Relaxed structures: MnHgCl2

In MnHgCl2, every Cl atom was replaced by F, Br or I. Each began in the structure of MnHgCl2, and the atoms and the lattice relaxed within its symmetry.

MnHgCl2 (C2/m), spin-polarized, relaxed in PBEsol (GPAW):
{"group": "C2/m", "cell": {"a": 6.152, "b": 3.576, "c": 9.495, "beta": 102.62}, "sites": [["Cl", "4i", 0.2165, 0, 0.6528], ["Hg", "2a", 0, 0, 0], ["Mn", "2d", 0, 0.5, 0.5]]}

MnHgBr2 (C2/m), held on the lattice of MnHgCl2, spin-polarized, relaxed in PBEsol (GPAW):
{"group": "C2/m", "cell": {"a": 6.152, "b": 3.576, "c": 9.503, "beta": 102.61}, "sites": [["Br", "4i", 0.2235, 0, 0.673], ["Hg", "2a", 0, 0, 0], ["Mn", "2d", 0, 0.5, 0.5]]}
